Relaxed structures: CaPbF6

Hydrostatic pressure was applied to CaPbF6. The atoms and the lattice relaxed at each pressure.

CaPbF6 (Fm-3m), relaxed in BLYP (our DFT code):
{"group": "Fm-3m", "cell": {"a": 8.794}, "sites": [["Ca", "4a", 0, 0, 0], ["F", "24e", 0, 0, 0.2596], ["Pb", "4b", 0, 0, 0.5]]}

CaPbF6 (Fm-3m), relaxed in SCAN+rVV10 (VASP):
{"group": "Fm-3m", "cell": {"a": 8.606}, "sites": [["Ca", "4a", 0, 0, 0], ["F", "24e", 0, 0, 0.2601], ["Pb", "4b", 0, 0, 0.5]]}

CaPbF6 (Fm-3m), at 2 GPa, relaxed in r2SCAN (our DFT code):
{"group": "Fm-3m", "cell": {"a": 8.53}, "sites": [["Ca", "4a", 0, 0, 0], ["F", "24e", 0, 0, 0.2591], ["Pb", "4b", 0, 0, 0.5]]}

CaPbF6 (Fm-3m), at 2 GPa, relaxed in PBEsol (Quantum ESPRESSO):
{"group": "Fm-3m", "cell": {"a": 8.514}, "sites": [["Ca", "4a", 0, 0, 0], ["F", "24e", 0, 0, 0.2584], ["Pb", "4b", 0, 0, 0.5]]}

CaPbF6 (Fm-3m), at 2 GPa, relaxed in BLYP (our DFT code):
{"group": "Fm-3m", "cell": {"a": 8.684}, "sites": [["Ca", "4a", 0, 0, 0], ["F", "24e", 0, 0, 0.2583], ["Pb", "4b", 0, 0, 0.5]]}

CaPbF6 (Fm-3m), at 2 GPa, relaxed in SCAN+rVV10 (VASP):
{"group": "Fm-3m", "cell": {"a": 8.517}, "sites": [["Ca", "4a", 0, 0, 0], ["F", "24e", 0, 0, 0.2589], ["Pb", "4b", 0, 0, 0.5]]}

CaPbF6 (Fm-3m), at 4 GPa, relaxed in r2SCAN (our DFT code):
{"group": "Fm-3m", "cell": {"a": 8.452}, "sites": [["Ca", "4a", 0, 0, 0], ["F", "24e", 0, 0, 0.2582], ["Pb", "4b", 0, 0, 0.5]]}

CaPbF6 (Fm-3m), at 4 GPa, relaxed in PBEsol (Quantum ESPRESSO):
{"group": "Fm-3m", "cell": {"a": 8.434}, "sites": [["Ca", "4a", 0, 0, 0], ["F", "24e", 0, 0, 0.2574], ["Pb", "4b", 0, 0, 0.5]]}

CaPbF6 (Fm-3m), at 4 GPa, relaxed in BLYP (our DFT code):
{"group": "Fm-3m", "cell": {"a": 8.592}, "sites": [["Ca", "4a", 0, 0, 0], ["F", "24e", 0, 0, 0.2573], ["Pb", "4b", 0, 0, 0.5]]}

CaPbF6 (Fm-3m), at 4 GPa, relaxed in SCAN+rVV10 (VASP):
{"group": "Fm-3m", "cell": {"a": 8.44}, "sites": [["Ca", "4a", 0, 0, 0], ["F", "24e", 0, 0, 0.258], ["Pb", "4b", 0, 0, 0.5]]}

CaPbF6 (Fm-3m), at 6 GPa, relaxed in r2SCAN (our DFT code):
{"group": "Fm-3m", "cell": {"a": 8.383}, "sites": [["Ca", "4a", 0, 0, 0], ["F", "24e", 0, 0, 0.2574], ["Pb", "4b", 0, 0, 0.5]]}

CaPbF6 (Fm-3m), at 6 GPa, relaxed in PBEsol (Quantum ESPRESSO):
{"group": "Fm-3m", "cell": {"a": 8.364}, "sites": [["Ca", "4a", 0, 0, 0], ["F", "24e", 0, 0, 0.2566], ["Pb", "4b", 0, 0, 0.5]]}

CaPbF6 (Fm-3m), at 6 GPa, relaxed in BLYP (our DFT code):
{"group": "Fm-3m", "cell": {"a": 8.513}, "sites": [["Ca", "4a", 0, 0, 0], ["F", "24e", 0, 0, 0.2565], ["Pb", "4b", 0, 0, 0.5]]}

CaPbF6 (Fm-3m), at 6 GPa, relaxed in SCAN+rVV10 (VASP):
{"group": "Fm-3m", "cell": {"a": 8.37}, "sites": [["Ca", "4a", 0, 0, 0], ["F", "24e", 0, 0, 0.2571], ["Pb", "4b", 0, 0, 0.5]]}

CaPbF6 (Fm-3m), at 8 GPa, relaxed in r2SCAN (our DFT code):
{"group": "Fm-3m", "cell": {"a": 8.323}, "sites": [["Ca", "4a", 0, 0, 0], ["F", "24e", 0, 0, 0.2567], ["Pb", "4b", 0, 0, 0.5]]}

CaPbF6 (Fm-3m), at 8 GPa, relaxed in PBEsol (Quantum ESPRESSO):
{"group": "Fm-3m", "cell": {"a": 8.302}, "sites": [["Ca", "4a", 0, 0, 0], ["F", "24e", 0, 0, 0.256], ["Pb", "4b", 0, 0, 0.5]]}

CaPbF6 (Fm-3m), at 8 GPa, relaxed in BLYP (our DFT code):
{"group": "Fm-3m", "cell": {"a": 8.444}, "sites": [["Ca", "4a", 0, 0, 0], ["F", "24e", 0, 0, 0.2558], ["Pb", "4b", 0, 0, 0.5]]}

CaPbF6 (Fm-3m), at 8 GPa, relaxed in SCAN+rVV10 (VASP):
{"group": "Fm-3m", "cell": {"a": 8.309}, "sites": [["Ca", "4a", 0, 0, 0], ["F", "24e", 0, 0, 0.2564], ["Pb", "4b", 0, 0, 0.5]]}
